Relaxed structures: Y2HfZrN4

One point defect at a time was put into Y2HfZrN4: Hf-on-Y antisite (site 2 of 2); Y-on-Hf antisite; Zr-on-Hf antisite. The perfect cell has 32 atoms. Its lattice was held, and the atoms relaxed.

Y2HfZrN4 (P2/m), relaxed in r2SCAN:
{"group": "P2/m", "cell": {"a": 5.738, "b": 3.311, "c": 5.803, "beta": 109.21}, "sites": [["Hf", "1f", 0, 0.5, 0.5], ["N", "2m", 0.239, 0, 0.7272], ["N", "2n", 0.2536, 0.5, 0.271], ["Y", "1a", 0, 0, 0], ["Y", "1e", 0.5, 0.5, 0], ["Zr", "1g", 0.5, 0, 0.5]]}

Y2HfZrN4 (P2/m), relaxed in PBEsol:
{"group": "P2/m", "cell": {"a": 5.696, "b": 3.287, "c": 5.763, "beta": 109.22}, "sites": [["Hf", "1f", 0, 0.5, 0.5], ["N", "2m", 0.2398, 0, 0.7279], ["N", "2n", 0.254, 0.5, 0.2706], ["Y", "1a", 0, 0, 0], ["Y", "1e", 0.5, 0.5, 0], ["Zr", "1g", 0.5, 0, 0.5]]}

A neutral Hf-on-Y antisite (site 2 of 2) in Y2HfZrN4 (P2/m), 32-atom cell, relaxed in r2SCAN:
{"group": "C2/m", "cell": {"a": 11.476, "b": 13.244, "c": 6.685, "beta": 124.94}, "sites": [["Hf", "2a", 0, 0, 0], ["Hf", "2c", 0, 0, 0.5], ["Hf", "2d", 0, 0.5, 0.5], ["Hf", "4h", 0, 0.2504, 0.5], ["N", "4i", 0.2409, 0, 0.7279], ["N", "4i", 0.2498, 0, 0.2606], ["N", "8j", 0.0052, 0.1204, 0.2625], ["N", "8j", 0.006, 0.3744, 0.2744], ["N", "8j", 0.2409, 0.2498, 0.7286], ["Y", "2b", 0, 0.5, 0], ["Y", "4g", 0, 0.2494, 0], ["Y", "8j", 0.2492, 0.1246, 0.9996], ["Zr", "8j", 0.2487, 0.1244, 0.4971]]}

A neutral Hf-on-Y antisite (site 2 of 2) in Y2HfZrN4 (P2/m), 32-atom cell, relaxed in PBEsol:
{"group": "C2/m", "cell": {"a": 11.393, "b": 13.147, "c": 6.637, "beta": 124.92}, "sites": [["Hf", "2a", 0, 0, 0], ["Hf", "2c", 0, 0, 0.5], ["Hf", "2d", 0, 0.5, 0.5], ["Hf", "4h", 0, 0.2499, 0.5], ["N", "4i", 0.2414, 0, 0.7284], ["N", "4i", 0.2497, 0, 0.2604], ["N", "8j", 0.0052, 0.1205, 0.2619], ["N", "8j", 0.0061, 0.3744, 0.2736], ["N", "8j", 0.2414, 0.2497, 0.729], ["Y", "2b", 0, 0.5, 0], ["Y", "4g", 0, 0.2494, 0], ["Y", "8j", 0.2495, 0.1247, 0.9998], ["Zr", "8j", 0.249, 0.1246, 0.4976]]}

A neutral Y-on-Hf antisite in Y2HfZrN4 (P2/m), 32-atom cell, relaxed in r2SCAN:
{"group": "C2/m", "cell": {"a": 11.476, "b": 13.244, "c": 6.685, "beta": 124.94}, "sites": [["Hf", "2c", 0, 0, 0.5], ["Hf", "4h", 0, 0.2497, 0.5], ["N", "4i", 0.2414, 0, 0.7299], ["N", "4i", 0.2491, 0, 0.2639], ["N", "8j", 0.0059, 0.1241, 0.2739], ["N", "8j", 0.007, 0.3689, 0.265], ["N", "8j", 0.2411, 0.25, 0.729], ["Y", "2a", 0, 0, 0], ["Y", "2b", 0, 0.5, 0], ["Y", "2d", 0, 0.5, 0.5], ["Y", "4g", 0, 0.2477, 0], ["Y", "8j", 0.2497, 0.3748, 0.0001], ["Zr", "8j", 0.2498, 0.3749, 0.4988]]}

A neutral Y-on-Hf antisite in Y2HfZrN4 (P2/m), 32-atom cell, relaxed in PBEsol:
{"group": "C2/m", "cell": {"a": 11.393, "b": 13.147, "c": 6.637, "beta": 124.92}, "sites": [["Hf", "2c", 0, 0, 0.5], ["Hf", "4h", 0, 0.2496, 0.5], ["N", "4i", 0.2418, 0, 0.7302], ["N", "4i", 0.2493, 0, 0.264], ["N", "8j", 0.0059, 0.1241, 0.2732], ["N", "8j", 0.007, 0.3692, 0.2646], ["N", "8j", 0.2415, 0.25, 0.7294], ["Y", "2a", 0, 0, 0], ["Y", "2b", 0, 0.5, 0], ["Y", "2d", 0, 0.5, 0.5], ["Y", "4g", 0, 0.2476, 0], ["Y", "8j", 0.2497, 0.3748, 0.0001], ["Zr", "8j", 0.2498, 0.3749, 0.4988]]}

A neutral Zr-on-Hf antisite in Y2HfZrN4 (P2/m), 32-atom cell, relaxed in r2SCAN:
{"group": "C2/m", "cell": {"a": 11.476, "b": 13.244, "c": 6.685, "beta": 124.94}, "sites": [["Hf", "2c", 0, 0, 0.5], ["Hf", "4h", 0, 0.2499, 0.5], ["N", "4i", 0.241, 0, 0.7287], ["N", "4i", 0.2448, 0.5, 0.7321], ["N", "8j", 0.0059, 0.1247, 0.2733], ["N", "8j", 0.0062, 0.373, 0.2703], ["N", "8j", 0.241, 0.2502, 0.7288], ["Y", "2a", 0, 0, 0], ["Y", "2b", 0, 0.5, 0], ["Y", "4g", 0, 0.2496, 0], ["Y", "8j", 0.2493, 0.3752, 0.9991], ["Zr", "2d", 0, 0.5, 0.5], ["Zr", "8j", 0.2491, 0.3753, 0.4993]]}

A neutral Zr-on-Hf antisite in Y2HfZrN4 (P2/m), 32-atom cell, relaxed in PBEsol:
{"group": "C2/m", "cell": {"a": 11.393, "b": 13.147, "c": 6.637, "beta": 124.92}, "sites": [["Hf", "2c", 0, 0, 0.5], ["Hf", "4h", 0, 0.25, 0.5], ["N", "4i", 0.2415, 0, 0.7292], ["N", "4i", 0.2445, 0.5, 0.7319], ["N", "8j", 0.0059, 0.1248, 0.2726], ["N", "8j", 0.0061, 0.3734, 0.27], ["N", "8j", 0.2415, 0.2502, 0.7292], ["Y", "2a", 0, 0, 0], ["Y", "2b", 0, 0.5, 0], ["Y", "4g", 0, 0.2497, 0], ["Y", "8j", 0.2495, 0.3751, 0.9993], ["Zr", "2d", 0, 0.5, 0.5], ["Zr", "8j", 0.2493, 0.3752, 0.4995]]}
